Computed properties of Cd3SSeTe (P3m1)

This crystal was built from Zn3SSeTe (P3m1; itself made from ZnTe by substitution) by replacing Zn by Cd.

Method
PBE: plane-wave DFT (VASP), gave the structure
B3LYP: hybrid DFT (VASP), at the PBE geometry
MACE-MPA-0: machine-learned potential, relaxed for itself

Computing times, on virtual CPUs of a shared server
Method | k-points | One run
PBE (VASP) | 7×7×3 | 61 s on 1 CPU
B3LYP (VASP) | 4×4×2 | 6.9 min on 2 CPUs
MACE-MPA-0 | n/a | under 1 s on 1 CPU
One run is the wall time to compute the 6-atom cell from scratch, at fixed geometry with those k-points, plus any analysis of its bands, orbitals and charges, which differs between methods.

Spin-orbit coupling is left out of the properties listed below, though the crystal holds Te. The formation energy's elemental references include the S8 molecule.

Properties
Property | PBE | B3LYP | MACE-MPA-0
Band gap (eV) | 0.00 | 1.09 | n/a
Formation energy (eV/atom) | −0.540 | n/a | −0.561
Volume per atom (Å³) | 30.56 | n/a | 30.96
Bulk modulus (GPa) | 43 | n/a | 39
Highest TO phonon at Γ (cm⁻¹) | 251 | n/a | 243

It has no band gap in PBE. The force field Stillinger-Weber disagrees on the highest TO phonon at Γ, giving 350 cm⁻¹.

Stability
At 0 K, PBE finds no imaginary vibration at the zone centre.

Structure
The crystal is trigonal (P3m1). Its primitive cell in POSCAR format:
Cd3SSeTe
1.0
2.2083 -3.8249 0
-4.4166 0 0
0 0 -10.8532
S Cd Se Te
1 3 1 1
Direct
0 0 0.2409
0.3333 0.6667 0.1751
0 0 0.4767
0.6667 0.3333 0.8465
0.3333 0.6667 0.9274
0.6667 0.3333 0.5834